Monoclinic VSn3Se8 from first principles

The starting structure is that of SnSe2 (P-3m1), with 1/4 of the Sn replaced by V in one ordered arrangement.

Structure relaxed by rev-vdW-DF2 in the program VASP. Also run on that structure: v2-sregTM (VASP). Relaxed separately: r2SCAN+rVV10 (VASP).

Computing times, on virtual CPUs of a shared Intel Xeon server
Method | k-points | One run
rev-vdW-DF2 (VASP) | 5×9×3 | 3.3 min on 16 CPUs
r2SCAN+rVV10 (VASP) | 5×9×3 | 5.9 min on 16 CPUs
v2-sregTM (VASP) | 5×9×3 | 4.6 min on 12 CPUs
HSE06 (VASP) | 3×5×2 | 65 min on 16 CPUs
One run is the wall time to compute the 12-atom cell from scratch, at fixed geometry with those k-points, plus any analysis of its bands, orbitals and charges, which differs between methods.

v2-sregTM is a simplified and regularised form of Tao and Mo's meta-GGA. The density of states is a broadened average over interpolated bands, and can be 20% or more from the value at the Fermi level itself. The spins were started parallel, and another order may lie lower.

The crystal is monoclinic (P2/m). Its primitive cell in POSCAR format:
VSn3Se8
1.0
6.6935 0 -0.0208
0 3.7761 0
-0.0447 0 11.6528
V Se Sn
1 8 3
Direct
0.5 0.5 0.5
0.2009 0.5 0.3718
0.3337 0 0.1387
0.1663 0.5 0.8609
0.3546 0 0.6233
0.6454 0 0.3767
0.8337 0.5 0.1391
0.6663 0 0.8613
0.7991 0.5 0.6282
0 0 0
0 0 0.5
0.5 0.5 0

Formation energy (eV/atom): rev-vdW-DF2 gives −0.386, r2SCAN+rVV10 gives −0.493
Spin moment per atom (μB): rev-vdW-DF2 gives 0.07, r2SCAN+rVV10 gives 0.09, v2-sregTM gives 0.08
Volume per atom (Å³): rev-vdW-DF2 gives 24.54, r2SCAN+rVV10 gives 24.95
Density of states within 0.4 eV of E_F (states/eV per atom): rev-vdW-DF2 gives 0.46, r2SCAN+rVV10 gives 0.36, v2-sregTM gives 0.40

It has no band gap in rev-vdW-DF2, and the states at the Fermi level are mainly V d and Se p.